Computed properties of PbSrIr2O6 (P-6m2)

PbSrIr2O6 was derived from BaSrPt2O6 (P-6m2; itself made from BaNiO3 by substitution) by replacing Ba by Pb, then replacing Pt by Ir.

How was it computed?
The geometry is from r2SCAN (VASP, 520 eV cutoff) under symmetry constraints. Values from the machine-learned potential SevenNet-l3i5 and LAK (VASP) follow a separate relaxation.

Computing times, on virtual CPUs of a shared AMD EPYC server
Method | k-points | One run
r2SCAN (VASP) | 7×7×6 | not given
r2SCAN (GPAW) | 7×7×6 | 5 min on 8 CPUs
LAK (VASP) | 7×7×6 | not given
SevenNet-l3i5 | n/a | under 1 s on 1 CPU
One run is the wall time to compute the 10-atom cell from scratch, at fixed geometry with those k-points, plus any analysis of its bands, orbitals and charges, which differs between methods.

A machine-learned potential finds that this structure, once disturbed, distorts and gains at least 75 meV per atom. The density of states is a broadened average over interpolated bands, and can be 20% or more from the value at the Fermi level itself.

What does the calculation predict?
Property | Method and value
Formation energy (eV/atom) | r2SCAN gives −1.284, SevenNet-l3i5 gives −1.108, LAK gives −1.378
Volume per atom (Å³) | r2SCAN gives 13.68, SevenNet-l3i5 gives 14.04, LAK gives 14.01
Density of states at E_F (states/eV per atom) | r2SCAN gives 0.46, LAK gives 0.46

It has no band gap in r2SCAN, and the states at the Fermi level are mainly Ir d and O p.

What is known of its stability?
At 0 K, SevenNet-l3i5 finds it unstable, with imaginary vibration at the zone centre (down to 133i cm⁻¹).

Where are the atoms?
Hexagonal, P-6m2 (No. 187), with a = 5.554 Å, c = 5.122 Å
O 3k (0.3266, 0.1633, 1/2), 3j (0.1643, 0.3286, 0)
Sr 1d (1/3, 2/3, 1/2)
Pb 1e (2/3, 1/3, 0)
Ir 2g (0, 0, 0.250)